Relaxed structures: Mo2Ge3

Films of Mo2Ge3 were cut with (001) or (100) faces. Each has the bulk's composition, and bare surfaces. The in-plane lattice was held at the bulk's, and all atoms relaxed.

The (001) surface of Mo2Ge3 (C2/m), 8.0 Å film, relaxed in r2SCAN:
10
Lattice="3.1948 0 0 -1.5974 6.5627 0 0 0 19.1689" pbc="T T F"
Ge 0 2.071 6.222
Mo 1.597 0.136 6.891
Ge 1.597 4.61 7.19
Mo 1.597 2.182 8.389
Ge 0 6.323 9.456
Ge 0 3.839 9.713
Mo 0 1.417 10.78
Ge 1.597 5.551 11.979
Mo 0 3.463 12.278
Ge 1.597 1.528 12.947

The (001) surface of Mo2Ge3 (C2/m), 8.0 Å film, relaxed in PBEsol:
10
Lattice="3.1498 0 0 -1.5749 6.5646 0 0 0 19.1689" pbc="T T F"
Ge 0 2.164 6.204
Mo 1.575 0.174 6.915
Ge 1.575 4.61 7.219
Mo 1.575 2.169 8.392
Ge 0 6.326 9.463
Ge 0 3.838 9.706
Mo 0 1.431 10.777
Ge 1.575 5.555 11.95
Mo 0 3.426 12.254
Ge 1.575 1.436 12.965

The (100) surface of Mo2Ge3 (C2/m), 11.1 Å film, relaxed in r2SCAN:
20
Lattice="9.5513 0 0 0 3.1948 0 0 0 22.6723" pbc="T T F"
Ge 7.667 1.597 6.481
Ge 4.109 0 6.915
Ge 0.204 0 7.247
Mo 2.228 1.597 7.39
Mo 5.593 1.597 8.28
Mo 7.629 0 8.703
Mo 1.296 0 9.638
Ge 3.302 1.597 9.69
Ge 8.923 1.597 10.289
Ge 5.527 0 10.425
Ge 1.539 0 12.247
Ge 7.695 1.597 12.383
Mo 5.77 0 13.035
Ge 3.764 1.597 12.983
Mo 8.988 0 13.97
Mo 1.473 1.597 14.392
Mo 4.838 1.597 15.282
Ge 6.862 0 15.425
Ge 2.957 0 15.757
Ge 8.95 1.597 16.191

The (100) surface of Mo2Ge3 (C2/m), 11.1 Å film, relaxed in PBEsol:
20
Lattice="9.4934 0 0 0 3.1498 0 0 0 22.6723" pbc="T T F"
Ge 7.46 1.575 6.443
Ge 4.073 0 7.021
Ge 0.187 0 7.154
Mo 2.21 1.575 7.579
Mo 5.48 1.575 8.43
Mo 7.577 0 8.624
Mo 1.207 0 9.564
Ge 3.26 1.575 10.002
Ge 8.786 1.575 10.257
Ge 5.727 0 10.536
Ge 1.296 0 12.136
Ge 7.731 1.575 12.415
Ge 3.763 1.575 12.67
Mo 5.816 0 13.108
Mo 8.939 0 14.048
Mo 1.543 1.575 14.243
Mo 4.813 1.575 15.093
Ge 6.836 0 15.518
Ge 2.95 0 15.652
Ge 9.056 1.575 16.23
